Relaxed structures from a DFT study of interstitial P in GeSi (F-43m); ordered model

They can include metastable forms, forms that only their symmetry keeps from distorting, and reference structures, such as a clean host or a free molecule. Many lattices were held, and may come from another functional.

A supercell with the defect (32 Ge, 1 P and 32 Si atoms, charge +1), relaxed in r2SCAN:
65
Lattice="0 11.1066 0 -11.1066 0 0 0 0 11.1066" pbc="T T T"
Ge -2.799 2.792 0.002
Ge -8.287 2.983 0.042
Ge -0.013 5.578 0.002
Ge -8.31 8.298 0.019
Ge -5.519 11.089 0.019
Ge -0.204 11.066 0.042
Si -9.693 1.365 1.44
Si -4.152 1.386 1.395
Si -1.402 4.181 1.372
Si -9.714 6.931 1.395
Si -4.162 6.941 1.402
Si -6.944 9.722 1.386
Si -6.854 4.23 1.475
Si -1.451 9.633 1.475
Ge -2.791 0.003 2.799
Ge -5.519 2.759 2.81
Ge -0.026 2.805 2.77
Ge -8.331 5.57 2.799
Ge -2.774 5.553 2.785
Ge -11.087 8.299 2.81
Ge -5.557 8.336 2.773
Ge -8.31 11.089 2.811
Si -6.934 1.386 4.178
Si -1.394 1.391 4.159
Si -9.719 4.173 4.159
Si -4.144 4.164 4.185
Si -6.927 6.941 4.167
Si -1.385 6.924 4.185
Si -9.714 9.713 4.177
Si -4.162 9.706 4.167
Ge -5.53 0.003 5.539
Ge -0.013 -0.001 5.53
Ge -8.327 2.792 5.53
Ge -8.331 8.309 5.538
Ge -2.76 2.78 5.57
Ge -0.001 5.539 5.57
Ge -5.544 5.553 5.555
Ge -2.774 8.324 5.555
Si -9.729 1.402 6.882
Si -4.17 1.391 6.936
Si -6.958 4.181 6.927
Si -9.719 6.949 6.936
Si -4.145 6.924 6.945
Si -6.854 9.633 6.878
Si -1.402 9.737 6.927
Si -1.358 4.137 6.971
Ge -8.287 11.066 8.126
Ge -2.799 -0.001 8.317
Ge -5.559 2.805 8.304
Ge -2.76 5.539 8.328
Ge -8.327 5.578 8.317
Ge -5.52 8.298 8.349
Ge -0.026 8.338 8.304
Ge -11.07 2.743 8.366
Si -6.89 1.365 9.743
Si -1.447 1.402 9.706
Si -9.73 4.226 9.706
Si -4.17 4.173 9.717
Si -6.934 6.931 9.722
Si -1.394 6.949 9.717
Si -9.693 9.669 9.743
Si -4.152 9.713 9.722
P -9.072 0.745 10.365
Ge -5.531 5.57 11.105
Ge -2.791 8.309 11.105

A supercell with the defect (108 Ge, 1 P and 108 Si atoms, charge +1), relaxed in r2SCAN:
217
Lattice="0 16.6599 0 -16.6599 0 0 0 0 16.6599" pbc="T T T"
Ge -5.561 0 0
Ge -8.327 2.779 -0.001
Ge -2.811 2.797 0
Ge -13.842 2.993 0.04
Ge -5.562 5.563 -0.001
Ge -0.02 5.589 0
Ge -13.883 8.338 0
Ge -2.786 8.339 -0.001
Ge -11.096 11.1 0.003
Ge -0.002 11.105 -0.001
Ge -13.863 13.843 0.02
Ge -8.322 13.873 0.003
Ge -11.066 16.64 0.02
Ge -0.215 16.62 0.04
Si -15.246 1.362 1.437
Si -9.698 1.389 1.398
Si -4.179 1.39 1.389
Si -6.943 4.169 1.388
Si -1.406 4.182 1.372
Si -4.172 6.948 1.386
Si -15.274 6.955 1.389
Si -9.701 6.957 1.395
Si -12.493 9.719 1.391
Si -6.943 9.719 1.392
Si -1.393 9.719 1.388
Si -15.273 12.474 1.398
Si -9.718 12.494 1.393
Si -4.181 12.477 1.395
Si -12.496 15.272 1.388
Si -6.943 15.269 1.391
Si -12.41 4.249 1.474
Si -1.473 15.186 1.474
Ge -2.809 0.009 2.803
Ge -11.079 2.766 2.804
Ge -5.56 2.779 2.779
Ge -0.026 2.803 2.77
Ge -13.892 5.587 2.803
Ge -8.326 5.555 2.779
Ge -2.785 5.562 2.775
Ge -11.104 8.334 2.779
Ge -5.555 8.332 2.779
Ge -0.002 8.337 2.779
Ge -13.879 11.1 2.786
Ge -8.329 11.107 2.779
Ge -2.778 11.103 2.779
Ge -16.649 13.856 2.804
Ge -11.107 13.884 2.776
Ge -5.556 13.881 2.779
Ge -13.863 16.64 2.817
Ge -8.322 16.656 2.786
Si -12.486 1.389 4.186
Si -6.941 1.389 4.171
Si -1.391 1.386 4.166
Si -15.27 4.167 4.166
Si -9.703 4.169 4.181
Si -4.169 4.167 4.162
Si -6.94 6.943 4.168
Si -1.392 6.945 4.162
Si -12.489 6.957 4.183
Si -15.273 9.717 4.171
Si -9.716 9.719 4.167
Si -4.167 9.716 4.168
Si -12.491 12.494 4.166
Si -6.943 12.492 4.167
Si -1.393 12.479 4.181
Si -15.273 15.262 4.186
Si -9.718 15.267 4.166
Si -4.181 15.265 4.183
Ge -2.781 2.781 5.549
Ge -0.004 5.558 5.549
Ge -5.561 0.002 5.56
Ge -0.002 0.001 5.555
Ge -13.884 2.779 5.555
Ge -8.319 2.779 5.563
Ge -11.103 5.555 5.557
Ge -5.552 5.555 5.555
Ge -13.884 8.338 5.56
Ge -8.329 8.33 5.554
Ge -2.778 8.33 5.555
Ge -11.104 11.107 5.553
Ge -5.553 11.106 5.554
Ge -0.001 11.096 5.563
Ge -13.879 13.873 5.56
Ge -8.329 13.881 5.553
Ge -2.778 13.881 5.557
Ge -11.096 16.656 5.56
Si -15.275 1.391 6.94
Si -9.713 1.389 6.943
Si -4.17 1.39 6.938
Si -12.496 4.169 6.941
Si -6.936 4.167 6.948
Si -1.393 4.169 6.937
Si -15.274 6.946 6.938
Si -9.716 6.943 6.944
Si -4.166 6.942 6.943
Si -12.492 9.719 6.941
Si -6.942 9.718 6.942
Si -1.391 9.711 6.948
Si -15.273 12.489 6.943
Si -9.716 12.492 6.941
Si -4.167 12.492 6.944
Si -12.493 15.269 6.941
Si -6.943 15.268 6.941
Si -1.393 15.272 6.941
Ge -13.883 0 8.322
Ge -8.322 0.002 8.322
Ge -2.786 0.001 8.321
Ge -11.104 2.779 8.323
Ge -5.549 2.78 8.334
Ge -0.005 2.782 8.322
Ge -13.884 5.563 8.321
Ge -8.328 5.555 8.33
Ge -2.778 5.555 8.329
Ge -11.104 8.332 8.328
Ge -5.553 8.331 8.329
Ge -0.002 8.326 8.334
Ge -13.884 11.1 8.322
Ge -8.329 11.106 8.329
Ge -2.778 11.105 8.33
Ge -11.104 13.881 8.326
Ge -5.555 13.881 8.328
Ge -0.002 13.881 8.323
Si -12.495 1.39 9.705
Si -6.946 1.39 9.714
Si -1.405 1.396 9.701
Si -15.28 4.181 9.701
Si -9.722 4.167 9.715
Si -4.162 4.167 9.721
Si -12.498 6.948 9.712
Si -6.941 6.942 9.718
Si -1.391 6.938 9.721
Si -15.274 9.722 9.714
Si -9.716 9.716 9.717
Si -4.166 9.717 9.718
Si -12.489 12.477 9.703
Si -6.94 12.492 9.717
Si -1.392 12.498 9.715
Si -15.274 15.271 9.705
Si -9.701 15.265 9.703
Si -4.172 15.274 9.712
Ge -11.08 0.009 11.073
Ge -5.562 0.001 11.097
Ge -0.02 0 11.071
Ge -13.882 2.797 11.071
Ge -8.333 2.781 11.102
Ge -2.773 2.781 11.109
Ge -11.107 5.562 11.098
Ge -5.554 5.555 11.105
Ge -0.004 5.551 11.109
Ge -13.884 8.339 11.097
Ge -8.328 8.33 11.105
Ge -2.778 8.331 11.105
Ge -11.103 11.103 11.105
Ge -5.552 11.105 11.105
Ge -0.004 11.111 11.102
Ge -13.892 13.857 11.073
Ge -8.326 13.881 11.105
Ge -2.785 13.884 11.098
Si -15.289 1.405 12.425
Si -12.41 15.186 12.411
Si -9.718 1.386 12.493
Si -4.183 1.396 12.479
Si -12.512 4.182 12.478
Si -6.947 4.169 12.491
Si -1.374 4.15 12.509
Si -9.722 6.945 12.492
Si -4.162 6.938 12.493
Si -15.28 6.959 12.479
Si -12.496 9.719 12.491
Si -6.936 9.711 12.492
Si -1.393 9.723 12.491
Si -15.27 12.494 12.493
Si -9.703 12.479 12.491
Si -4.169 12.498 12.492
Si -6.943 15.272 12.491
Si -1.406 15.288 12.478
Ge -13.842 16.62 13.667
Ge -8.327 0.001 13.881
Ge -2.811 0 13.863
Ge -16.635 2.752 13.907
Ge -11.112 2.803 13.857
Ge -5.561 2.782 13.878
Ge -13.882 5.589 13.863
Ge -8.333 5.558 13.878
Ge -2.773 5.551 13.878
Ge -11.104 8.337 13.88
Ge -5.549 8.326 13.88
Ge -0.005 8.338 13.878
Ge -13.884 11.105 13.881
Ge -8.319 11.096 13.881
Ge -2.781 11.111 13.878
Ge -11.079 13.856 13.894
Ge -5.56 13.881 13.88
Ge -0.026 13.889 13.857
Si -12.447 1.362 15.298
Si -6.944 1.391 15.269
Si -1.459 1.405 15.254
Si -15.289 4.235 15.254
Si -9.718 4.167 15.274
Si -4.183 4.181 15.264
Si -6.946 6.946 15.27
Si -12.495 6.955 15.27
Si -1.405 6.959 15.264
Si -15.275 9.72 15.269
Si -9.713 9.717 15.271
Si -4.17 9.722 15.27
Si -12.486 12.474 15.271
Si -6.941 12.489 15.271
Si -1.391 12.494 15.274
Si -15.246 15.222 15.298
Si -9.698 15.262 15.271
Si -4.179 15.271 15.27
P -14.63 0.747 15.913
Ge -11.08 5.587 16.651
Ge -8.322 8.338 16.658
Ge -5.561 11.1 16.658
Ge -2.809 13.857 16.651

A supercell with the defect (32 Ge, 1 P and 32 Si atoms, charge +1), relaxed in HSE06 with r2SCAN's correction to the forces for the k-mesh:
65
Lattice="0 11.0927 0 -11.0927 0 0 0 0 11.0927" pbc="T T T"
Ge -8.278 2.98 0.033
Ge -8.307 8.294 0.011
Ge -5.519 11.084 0.009
Ge -0.207 11.056 0.036
Si -9.692 1.372 1.441
Si -4.154 1.389 1.387
Si -1.41 4.183 1.363
Si -9.708 6.926 1.387
Si -4.167 6.939 1.393
Si -6.947 9.721 1.373
Si -6.852 4.226 1.47
Si -1.455 9.623 1.47
Ge -2.792 0.008 2.787
Ge -5.517 2.76 2.802
Ge -0.035 2.811 2.761
Ge -8.327 5.568 2.789
Ge -2.779 5.555 2.774
Ge -11.076 8.292 2.801
Ge -5.559 8.336 2.757
Ge -8.306 11.082 2.801
Si -1.399 1.394 4.149
Si -6.933 1.389 4.169
Si -9.715 4.172 4.15
Si -4.146 4.163 4.175
Si -6.925 6.939 4.154
Si -1.391 6.919 4.175
Si -9.708 9.705 4.168
Si -4.167 9.7 4.154
Ge -5.53 0.008 5.526
Ge -0.018 0.005 5.517
Ge -8.324 2.793 5.518
Ge -5.543 5.554 5.539
Ge -8.326 8.304 5.525
Ge -2.779 8.32 5.538
Ge -2.761 2.782 5.556
Ge -0.009 5.536 5.557
Si -9.723 1.401 6.872
Si -4.172 1.394 6.921
Si -6.957 4.183 6.911
Si -9.715 6.943 6.921
Si -4.146 6.919 6.93
Si -6.852 9.623 6.867
Si -1.41 9.729 6.911
Si -1.361 4.132 6.961
Ge -8.279 11.058 8.115
Ge -2.802 0.005 8.299
Ge -5.555 2.812 8.281
Ge -2.761 5.537 8.311
Ge -8.324 5.576 8.301
Ge -5.517 8.292 8.333
Ge -0.035 8.332 8.282
Ge -11.058 2.74 8.353
Si -6.882 1.375 9.717
Si -1.452 1.403 9.691
Si -9.723 4.222 9.691
Si -4.172 4.173 9.699
Si -6.934 6.926 9.705
Si -1.399 6.945 9.698
Si -9.692 9.655 9.72
Si -4.154 9.706 9.705
P -9.073 0.75 10.348
Ge -2.802 2.794 11.087
Ge -5.531 5.567 11.086
Ge -0.018 5.577 11.088
Ge -2.792 8.306 11.085

A supercell with the defect (32 Ge, 1 P and 32 Si atoms, charge +1), relaxed in PBEsol with r2SCAN's correction to the forces for the k-mesh:
65
Lattice="0 11.1205 0 -11.1205 0 0 0 0 11.1205" pbc="T T T"
Ge -8.294 3 0.046
Ge -8.33 8.317 0.009
Ge -5.536 11.112 0.009
Ge -0.219 11.075 0.046
Si -9.716 1.374 1.428
Si -4.164 1.391 1.388
Si -1.415 4.194 1.365
Si -9.733 6.943 1.388
Si -4.177 6.956 1.399
Si -6.967 9.746 1.374
Si -6.857 4.244 1.484
Si -1.465 9.636 1.484
Ge -2.802 0.01 2.796
Ge -5.525 2.763 2.814
Ge -0.035 2.816 2.761
Ge -8.349 5.583 2.796
Ge -2.786 5.567 2.782
Ge -11.102 8.306 2.814
Ge -5.576 8.358 2.763
Ge -8.33 11.112 2.803
Si -6.954 1.391 4.177
Si -1.403 1.4 4.157
Si -9.742 4.182 4.157
Si -4.153 4.173 4.189
Si -1.395 6.932 4.189
Si -6.942 6.956 4.164
Si -9.733 9.732 4.177
Si -4.177 9.721 4.164
Ge -5.543 0.01 5.537
Ge -0.02 0.006 5.529
Ge -8.346 2.802 5.529
Ge -8.349 8.324 5.537
Ge -2.764 2.791 5.575
Ge -0.01 5.546 5.575
Ge -5.557 5.567 5.553
Ge -2.786 8.339 5.553
Si -9.744 1.403 6.885
Si -4.184 1.4 6.938
Si -6.977 4.194 6.926
Si -4.153 6.932 6.947
Si -9.742 6.963 6.938
Si -6.857 9.636 6.877
Si -1.415 9.756 6.926
Si -1.355 4.134 6.987
Ge -8.294 11.075 8.121
Ge -2.811 0.006 8.319
Ge -5.578 2.816 8.304
Ge -2.764 5.546 8.329
Ge -8.346 5.592 8.319
Ge -0.035 8.359 8.304
Ge -11.075 2.736 8.384
Ge -5.525 8.306 8.358
Si -6.913 1.374 9.746
Si -1.456 1.403 9.718
Si -9.744 4.235 9.718
Si -4.184 4.182 9.72
Si -6.954 6.943 9.729
Si -1.403 6.963 9.72
Si -9.716 9.692 9.746
Si -4.164 9.732 9.729
P -9.105 0.765 10.356
Ge -2.811 2.802 11.114
Ge -5.543 5.583 11.111
Ge -0.02 5.592 11.114
Ge -2.802 8.324 11.111
